Relaxed structures: Ca2MgCu4Si3

In Ca2MgCu4Si3, one Ca atom in 6 was replaced by Ti, Y or La. All runs used one cell of 30 atoms, in which the atoms and the lattice relaxed.

Ca2MgCu4Si3 (C222), relaxed in r2SCAN:
{"group": "C222", "cell": {"a": 5.804, "b": 5.815, "c": 9.968}, "sites": [["Ca", "4k", 0.25, 0.25, 0.2641], ["Cu", "2c", 0, 0.5, 0.5], ["Cu", "2d", 0, 0, 0.5], ["Cu", "4k", 0.25, 0.25, 0.8577], ["Mg", "2a", 0, 0, 0], ["Si", "2b", 0, 0.5, 0], ["Si", "4k", 0.25, 0.25, 0.6252]]}

Ca2MgCu4Si3 (C222), relaxed in PBEsol:
{"group": "C222", "cell": {"a": 5.767, "b": 5.778, "c": 9.917}, "sites": [["Ca", "4k", 0.25, 0.25, 0.2639], ["Cu", "2c", 0, 0.5, 0.5], ["Cu", "2d", 0, 0, 0.5], ["Cu", "4k", 0.25, 0.25, 0.8572], ["Mg", "2a", 0, 0, 0], ["Si", "2b", 0, 0.5, 0], ["Si", "4k", 0.25, 0.25, 0.6251]]}

Ca2MgCu4Si3 (C222), relaxed in HSE06:
{"group": "C222", "cell": {"a": 5.867, "b": 5.871, "c": 9.989}, "sites": [["Ca", "4k", 0.25, 0.25, 0.2663], ["Cu", "2c", 0, 0.5, 0.5], ["Cu", "2d", 0, 0, 0.5], ["Cu", "4k", 0.25, 0.25, 0.8581], ["Mg", "2a", 0, 0, 0], ["Si", "2b", 0, 0.5, 0], ["Si", "4k", 0.25, 0.25, 0.6247]]}

Ca2MgCu4Si3 (C222), relaxed in HISS:
{"group": "C222", "cell": {"a": 5.862, "b": 5.864, "c": 9.96}, "sites": [["Ca", "4k", 0.25, 0.25, 0.2673], ["Cu", "2c", 0, 0.5, 0.5], ["Cu", "2d", 0, 0, 0.5], ["Cu", "4k", 0.25, 0.25, 0.8583], ["Mg", "2a", 0, 0, 0], ["Si", "2b", 0, 0.5, 0], ["Si", "4k", 0.25, 0.25, 0.6245]]}

Ti substituting for Ca in Ca2MgCu4Si3 (C222), 1 in 6, relaxed in r2SCAN:
30
Lattice="4.0342 3.987 0 -8.0654 3.9841 0 0 0 10.2025" pbc="T T T"
Mg -4.032 3.985 0.022
Si -2.015 5.979 0.038
Mg -0.004 0.079 0.054
Mg 0.005 3.907 0.054
Cu -1.98 3.888 1.488
Cu 2.018 3.986 1.468
Cu -6.085 4.082 1.488
Ca -3.997 5.985 2.664
Ca -0.034 5.972 2.664
Ti 0 1.993 3.082
Si 2.018 3.986 3.717
Si -1.95 3.902 3.769
Si -6.115 4.069 3.769
Cu -2.032 1.947 5.078
Cu 2.033 2.039 5.078
Cu -4.032 3.985 5.069
Cu 0.037 3.988 5.059
Cu 3.999 3.985 5.059
Cu -2.015 5.979 5.069
Si 0 1.993 6.34
Si -4.04 5.999 6.382
Si 0.01 5.958 6.382
Ca -6.039 3.998 7.511
Ca -2.026 3.972 7.511
Ca 2.018 3.986 7.538
Cu 0 1.993 8.659
Cu -0.039 5.943 8.73
Cu -3.991 6.014 8.73
Si -2.026 1.974 10.181
Si 2.027 2.012 10.181

Ti substituting for Ca in Ca2MgCu4Si3 (C222), 1 in 6, relaxed in PBEsol:
30
Lattice="3.9973 3.9524 0 -7.9963 3.9543 0 0 0 10.1872" pbc="T T T"
Mg -0.003 0.062 0.05
Mg 0.002 3.891 0.05
Mg -3.998 3.954 0.027
Si -2 5.93 0.045
Cu -1.96 3.856 1.497
Cu 1.998 3.953 1.473
Cu -6.036 4.052 1.497
Ca -3.966 5.938 2.665
Ca -0.034 5.922 2.665
Ti 0 1.977 3.019
Si 1.998 3.953 3.709
Si -1.935 3.873 3.767
Si -6.062 4.035 3.767
Cu -2.003 1.932 5.074
Cu 2.002 2.021 5.074
Cu 0.036 3.947 5.052
Cu -3.998 3.954 5.056
Cu 3.961 3.959 5.052
Cu -2 5.93 5.06
Si 0 1.977 6.351
Si 0.008 5.909 6.372
Si -4.008 5.95 6.372
Ca -2.01 3.94 7.499
Ca -5.987 3.967 7.499
Ca 1.998 3.953 7.529
Cu 0 1.977 8.653
Cu -0.041 5.899 8.705
Cu -3.958 5.961 8.705
Si -2.003 1.959 10.171
Si 2.002 1.994 10.171

Ti substituting for Ca in Ca2MgCu4Si3 (C222), 1 in 6, relaxed in HSE06:
30
Lattice="4.0758 4.0227 0 -8.1343 4.0054 0 0 0 10.2683" pbc="T T T"
Mg -4.064 4.011 0.018
Mg 0 0.111 0.06
Mg 0.006 3.906 0.06
Si -2.026 6.023 0.055
Cu -1.997 3.901 1.495
Cu 2.041 4.02 1.467
Cu -6.131 4.121 1.495
Ca -4.018 6.028 2.694
Ca -0.035 6.017 2.694
Ti 0.003 2.008 3.25
Si 2.041 4.02 3.735
Si -1.937 3.902 3.795
Si -6.192 4.12 3.795
Cu -2.092 1.946 5.119
Cu 2.097 2.071 5.119
Cu -4.064 4.011 5.097
Cu 4.03 3.982 5.1
Cu 0.051 4.057 5.1
Cu -2.026 6.023 5.097
Si 0.003 2.008 6.321
Si -4.062 6.039 6.44
Si 0.009 6.006 6.44
Ca -6.084 4.025 7.533
Ca -2.045 3.998 7.533
Ca 2.041 4.02 7.567
Cu 0.003 2.008 8.667
Cu -0.051 5.978 8.796
Cu -4.002 6.067 8.796
Si -2.053 1.983 10.21
Si 2.059 2.034 10.21

Ti substituting for Ca in Ca2MgCu4Si3 (C222), 1 in 6, relaxed in HISS:
30
Lattice="4.0735 4.0161 0 -8.1101 3.9789 0 0 0 10.2908" pbc="T T T"
Mg -4.049 3.991 0.016
Mg 0.003 0.119 0.058
Mg 0.009 3.885 0.058
Si -2.012 5.999 0.057
Cu -1.987 3.878 1.5
Cu 2.043 4.01 1.47
Cu -6.11 4.105 1.5
Ca -3.993 5.999 2.709
Ca -0.031 5.999 2.709
Ti 0.006 2.002 3.327
Si 2.043 4.01 3.742
Si -1.909 3.872 3.8
Si -6.189 4.111 3.8
Cu -2.103 1.931 5.137
Cu -4.049 3.991 5.106
Cu 0.063 4.061 5.119
Cu -2.012 5.999 5.106
Cu -5.995 6.052 5.137
Cu -4.088 7.938 5.119
Si 0.006 2.002 6.315
Si -4.038 6.011 6.462
Si 0.014 5.988 6.462
Ca -6.061 4 7.538
Ca -2.037 3.982 7.538
Ca 2.043 4.01 7.574
Cu 0.006 2.002 8.667
Cu -3.978 6.041 8.811
Cu -0.047 5.958 8.811
Si -2.054 1.974 10.212
Si -6.044 6.009 10.212

Y substituting for Ca in Ca2MgCu4Si3 (C222), 1 in 6, relaxed in r2SCAN:
30
Lattice="4.086 4.0786 0 -8.1781 4.0846 0 0 0 10.0271" pbc="T T T"
Si -2.026 2.038 0.013
Si 2.024 2.043 0.013
Mg -4.09 4.083 0.018
Mg 0.009 4.078 0.005
Mg 4.075 4.081 0.005
Si -2.047 6.122 0.013
Cu -6.16 4.104 1.433
Cu -2.02 4.062 1.433
Cu 2.042 4.08 1.437
Ca -4.077 6.127 2.642
Ca -0.017 6.117 2.642
Y -0.001 2.04 2.678
Si -6.148 4.1 3.743
Si -2.032 4.065 3.743
Si 2.042 4.08 3.734
Cu -2.053 2.036 5.008
Cu -4.09 4.083 5.004
Cu 0.003 4.083 5.005
Cu 4.081 4.076 5.005
Cu -6.127 6.129 5.008
Cu -2.047 6.122 5.012
Si -0.001 2.04 6.259
Si -4.098 6.127 6.276
Si 0.004 6.117 6.276
Ca -6.134 4.083 7.383
Ca -2.046 4.082 7.383
Ca 2.042 4.08 7.379
Cu -0.001 2.04 8.58
Cu -4.091 6.125 8.6
Cu -0.003 6.119 8.6

Y substituting for Ca in Ca2MgCu4Si3 (C222), 1 in 6, relaxed in PBEsol:
30
Lattice="4.0589 4.0517 0 -8.124 4.0579 0 0 0 9.9767" pbc="T T T"
Si -2.012 2.025 0.013
Si 2.009 2.029 0.013
Mg -4.063 4.056 0.02
Mg 0.008 4.052 0.003
Mg 4.048 4.054 0.003
Si -2.034 6.082 0.014
Cu -2.006 4.036 1.431
Cu -6.12 4.076 1.431
Cu 2.028 4.053 1.432
Ca -4.052 6.087 2.628
Ca -0.015 6.077 2.628
Y -0.001 2.027 2.661
Si -2.018 4.038 3.726
Si -6.108 4.073 3.726
Si 2.028 4.053 3.715
Cu -2.039 2.022 4.983
Cu 2.037 2.032 4.983
Cu 4.052 4.048 4.979
Cu -4.063 4.056 4.978
Cu 0.004 4.057 4.979
Cu -2.034 6.082 4.987
Si -0.001 2.027 6.226
Si -4.07 6.086 6.244
Si 0.003 6.077 6.244
Ca -6.094 4.057 7.347
Ca -2.033 4.055 7.347
Ca 2.028 4.053 7.343
Cu -0.001 2.027 8.532
Cu -4.061 2.028 8.553
Cu -4.066 6.083 8.553

Y substituting for Ca in Ca2MgCu4Si3 (C222), 1 in 6, relaxed in HSE06:
30
Lattice="4.1221 4.1149 0 -8.2463 4.1169 0 0 0 10.0718" pbc="T T T"
Mg -0.012 0.018 0.008
Si -2.033 2.051 0.015
Si 2.032 2.064 0.015
Mg -4.124 4.116 0.022
Mg 0.012 4.098 0.008
Si -2.062 6.174 0.022
Cu -6.213 4.141 1.437
Cu -2.034 4.092 1.437
Cu 2.061 4.115 1.44
Y 0 2.058 2.735
Ca -4.106 6.179 2.67
Ca -0.019 6.168 2.67
Si 2.061 4.115 3.75
Si -6.203 4.141 3.761
Si -2.044 4.091 3.761
Cu -2.083 2.049 5.026
Cu -4.124 4.116 5.024
Cu 0.006 4.132 5.027
Cu -6.164 6.184 5.026
Cu -2.062 6.174 5.034
Cu -4.131 8.216 5.027
Si -4.115 2.056 6.31
Si 0 2.058 6.257
Si -4.132 6.177 6.31
Ca -6.184 4.115 7.395
Ca -2.063 4.117 7.395
Ca 2.061 4.115 7.388
Cu 0 2.058 8.591
Cu -4.125 6.181 8.649
Cu 0 6.167 8.649

Y substituting for Ca in Ca2MgCu4Si3 (C222), 1 in 6, relaxed in HISS:
30
Lattice="4.1174 4.1109 0 -8.237 4.1131 0 0 0 10.047" pbc="T T T"
Mg -0.013 0.022 0.008
Si -2.027 2.049 0.016
Si 2.026 2.063 0.016
Mg -4.119 4.112 0.025
Mg 0.012 4.09 0.008
Si -2.06 6.168 0.026
Cu -6.207 4.138 1.432
Cu -2.03 4.087 1.432
Cu 2.058 4.111 1.435
Y 0 2.056 2.744
Ca -4.101 6.174 2.673
Ca -0.02 6.162 2.673
Si 2.058 4.111 3.742
Si -6.196 4.138 3.753
Si -2.042 4.087 3.753
Cu -2.085 2.046 5.012
Cu -4.119 4.112 5.012
Cu 0.006 4.132 5.016
Cu -6.153 6.179 5.012
Cu -2.06 6.168 5.022
Cu -4.126 8.204 5.016
Si 0 2.056 6.232
Si -4.109 2.054 6.296
Si -4.128 6.17 6.296
Ca -6.176 4.111 7.367
Ca -2.062 4.114 7.367
Ca 2.058 4.111 7.358
Cu 0 2.056 8.561
Cu -4.121 6.175 8.632
Cu 0 6.16 8.632

La substituting for Ca in Ca2MgCu4Si3 (C222), 1 in 6, relaxed in r2SCAN:
30
Lattice="4.1121 4.1132 0 -8.2282 4.1172 0 0 0 10.0392" pbc="T T T"
Mg -4.115 4.116 0.007
Cu -6.174 4.093 1.43
Cu -2.056 4.139 1.43
Cu 2.055 4.114 1.417
La -0.001 2.057 2.606
Ca -4.11 6.174 2.665
Ca -0.008 6.171 2.665
Si -6.169 4.112 3.766
Si -2.06 4.119 3.766
Si 2.055 4.114 3.781
Cu -2.071 2.074 5.044
Cu -8.219 4.113 5.034
Cu -4.115 4.116 5.015
Cu -0.011 4.119 5.034
Cu -6.159 6.158 5.044
Cu -2.059 6.172 5.028
Si -0.001 2.057 6.295
Si -4.117 6.175 6.282
Si 0 6.17 6.282
Ca -6.17 4.111 7.386
Ca -2.059 4.121 7.386
Ca 2.055 4.114 7.379
Cu -4.104 2.078 8.595
Cu -0.001 2.057 8.636
Cu -4.126 6.153 8.595
Si -2.062 2.067 10.02
Mg -0.007 4.159 10.016
Si -6.167 6.164 10.02
Si -2.059 6.172 10.029
Mg -4.111 8.186 10.016

La substituting for Ca in Ca2MgCu4Si3 (C222), 1 in 6, relaxed in PBEsol:
30
Lattice="4.0835 4.0833 0 -8.1718 4.088 0 0 0 9.9839" pbc="T T T"
Mg -4.087 4.086 0.009
Cu -6.134 4.065 1.427
Cu -2.04 4.108 1.427
Cu 2.041 4.084 1.417
La -0.001 2.042 2.589
Ca -4.083 6.131 2.648
Ca -0.007 6.125 2.648
Si -6.129 4.086 3.745
Si -2.044 4.087 3.745
Si 2.041 4.084 3.757
Cu -2.054 2.057 5.013
Cu -8.164 4.085 5.004
Cu -4.087 4.086 4.987
Cu -0.01 4.088 5.004
Cu -6.119 6.116 5.013
Cu -2.045 6.128 5
Si -4.084 2.043 6.246
Si -4.089 6.13 6.246
Si -0.001 2.042 6.256
Ca -6.128 4.081 7.348
Ca -2.045 4.092 7.348
Ca 2.041 4.084 7.34
Cu -4.074 2.063 8.546
Cu -4.1 6.11 8.546
Cu -0.001 2.042 8.581
Si -2.045 2.052 9.971
Mg -0.004 4.123 9.962
Si -6.129 6.121 9.971
Si -2.045 6.128 9.973
Mg -4.085 8.133 9.962

La substituting for Ca in Ca2MgCu4Si3 (C222), 1 in 6, relaxed in HSE06:
30
Lattice="4.1514 4.1533 0 -8.2984 4.1489 0 0 0 10.0656" pbc="T T T"
Mg -4.148 4.15 0.009
Cu -6.222 4.123 1.437
Cu -2.075 4.178 1.437
Cu 2.076 4.153 1.4
La 0.001 2.076 2.621
Ca -4.14 6.23 2.699
Ca -0.005 6.224 2.699
Si -2.064 4.144 3.783
Si -6.233 4.157 3.783
Si 2.076 4.153 3.774
Cu -0.001 0.004 5.048
Cu 0.003 4.148 5.048
Cu -4.148 4.15 5.022
Cu -2.073 6.227 5.041
Cu -2.08 2.078 5.055
Cu -6.217 6.222 5.055
Si 0.001 2.076 6.32
Si -4.156 6.232 6.287
Si 0.011 6.222 6.287
Ca -6.221 4.142 7.379
Ca -2.076 4.159 7.379
Ca 2.076 4.153 7.387
Cu -4.135 2.097 8.615
Cu -4.162 6.203 8.615
Cu 0.001 2.076 8.677
Mg -0.015 4.207 10.047
Mg -4.13 8.247 10.047
Si -2.081 2.09 10.055
Si -6.216 6.211 10.055
Si -2.073 6.227 10.054

La substituting for Ca in Ca2MgCu4Si3 (C222), 1 in 6, relaxed in HISS:
30
Lattice="4.1473 4.151 0 -8.289 4.1455 0 0 0 10.041" pbc="T T T"
Mg -4.144 4.147 0.01
Cu -6.213 4.118 1.434
Cu -2.074 4.177 1.434
Cu 2.075 4.15 1.389
La 0.001 2.075 2.617
Ca -4.135 6.226 2.706
Ca -0.005 6.219 2.706
Si -2.06 4.14 3.778
Si -6.227 4.155 3.778
Si 2.075 4.15 3.763
Cu -0.003 0.006 5.037
Cu -2.075 2.075 5.042
Cu -4.144 4.147 5.01
Cu 0.005 4.143 5.037
Cu -6.213 6.22 5.042
Cu -2.07 6.223 5.029
Si 0.001 2.075 6.308
Si -4.153 6.23 6.267
Si 0.013 6.216 6.267
Ca -6.213 4.138 7.348
Ca -2.074 4.157 7.348
Ca 2.075 4.15 7.36
Cu -4.129 2.098 8.592
Cu -4.158 6.197 8.592
Cu 0.001 2.075 8.663
Si -2.081 2.09 10.031
Mg -0.019 4.21 10.022
Si -6.207 6.204 10.031
Si -2.07 6.223 10.031
Mg -4.121 8.236 10.022
